Orthorhombic Pt6AuCu5 from first principles

The starting structure is a calculated one from the Alexandria database (agm006069229).

How was it computed?
We optimised the atoms and lattice with plane-wave r2SCAN in our DFT code, keeping the symmetry. We then ran the hybrid HSE06 (our DFT code) on the result. For comparison we relaxed it with PBEsol (our DFT code) and the machine-learned potential MACE-MPA-0.

Computing times, on virtual CPUs of a shared AMD EPYC server
Method | k-points | One run
r2SCAN (our DFT code) | 8×8×8 | 1.7 min on 2 CPUs
r2SCAN (VASP) | 8×8×8 | not given
PBEsol (our DFT code) | 8×8×8 | 2.1 min on 1 CPU
r2SCAN+SOC (our DFT code) | 8×8×8 | 87 s on 8 CPUs
HSE06 (our DFT code) | 8×8×8 | 1.8 min on 16 CPUs
MACE-MPA-0 | n/a | under 1 s on 1 CPU
One run is the wall time to compute the 12-atom cell from scratch, at fixed geometry with those k-points, plus any analysis of its bands, orbitals and charges, which differs between methods.

HSE06 tends to make a metal's bands too wide and its moments too large, so a GGA is often nearer to measurement. The density of states is a broadened average over interpolated bands, and can be 20% or more from the value at the Fermi level itself.

Where are the atoms?
Orthorhombic, Immm (No. 71), with a = 3.906 Å, b = 7.360 Å, c = 11.677 Å
Cu 2b (1/2, 0, 0), 4i (0, 0, 0.1739), 4j (0, 1/2, 0.1639)
Pt 4g (0, 0.230, 0), 8l (0, 0.261, 0.3307)
Au 2c (0, 0, 1/2)

What is known of its stability?
At 0 K, PBEsol finds no imaginary vibration at the zone centre.

What does the calculation predict?
Property | r2SCAN | HSE06 | PBEsol | MACE-MPA-0
Formation energy (eV/atom) | −0.109 | n/a | −0.077 | −0.095
Volume per atom (Å³) | 13.99 | n/a | 13.74 | 14.37
Bulk modulus (GPa) | n/a | n/a | 226 | 173
Density of states within 0.4 eV of E_F (states/eV per atom) | 0.96 | 0.52 | 1.05 | n/a
Shear modulus (GPa) | n/a | n/a | 62 | 55
Debye temperature from elasticity (K) | n/a | n/a | 268 | 255
Highest phonon at Γ (cm⁻¹) | n/a | n/a | 237 | 198

It has no band gap in r2SCAN, and the states at the Fermi level are mainly Pt d and Cu d. It has none in HSE06 either.